Crystal record: MgHf4Zr5 (P4/mmm)

The starting structure is a calculated one from the Alexandria database (agm006121718).

Our DFT code relaxed the cell in r2SCAN, with our DFT code's soft PAW datasets, plane waves to 500 eV, Gaussian smearing of 0.1 eV. That geometry also served for the hybrid HSE06 (our DFT code). A copy was also relaxed with PBEsol (our DFT code) and the machine-learned potential MACE-MPA-0.

Computing times, on virtual CPUs of a shared AMD EPYC server
Method | k-points | One run
r2SCAN (our DFT code) | 10×10×2 | 84 s on 1 CPU
r2SCAN (VASP) | 10×10×2 | not given
PBEsol (our DFT code) | 10×10×2 | 50 s on 1 CPU
r2SCAN+rVV10+SOC (our DFT code) | 10×10×2 | 60 s on 4 CPUs
HSE06 (our DFT code) | 10×10×2 | 52 s on 8 CPUs
MACE-MPA-0 | n/a | under 1 s on 1 CPU
One run is the wall time to compute the 10-atom cell from scratch, at fixed geometry with those k-points, plus any analysis of its bands, orbitals and charges, which differs between methods.

HSE06 tends to make a metal's bands too wide and its moments too large, so a GGA is often nearer to measurement. The density of states is a broadened average over interpolated bands, and can be 20% or more from the value at the Fermi level itself.

The crystal is tetragonal, P4/mmm (No. 123), with a = 3.176 Å, c = 22.732 Å. Its sites are Mg 1a (0, 0, 0); Zr 1d (1/2, 1/2, 1/2), 2h (1/2, 1/2, 0.1057), 2h (1/2, 1/2, 0.3021); Hf 2g (0, 0, 0.2015), 2g (0, 0, 0.4012).

Property | Method and value
Formation energy (eV/atom) | r2SCAN gives 0.042, PBEsol gives 0.028, MACE-MPA-0 gives 0.030
Volume per atom (Å³) | r2SCAN gives 22.92, PBEsol gives 22.02, MACE-MPA-0 gives 22.79
Bulk modulus (GPa) | PBEsol gives 88, MACE-MPA-0 gives 79
Density of states at E_F (states/eV per atom) | r2SCAN gives 1.22, HSE06 gives 0.96, PBEsol gives 1.26
Highest phonon at Γ (cm⁻¹) | PBEsol gives 226, MACE-MPA-0 gives 224

It has no band gap in r2SCAN, and the states at the Fermi level are mainly Zr d and Hf d. It has none in HSE06 either.

At 0 K, PBEsol finds no imaginary vibration at the zone centre. In r2SCAN it is unstable against its elements.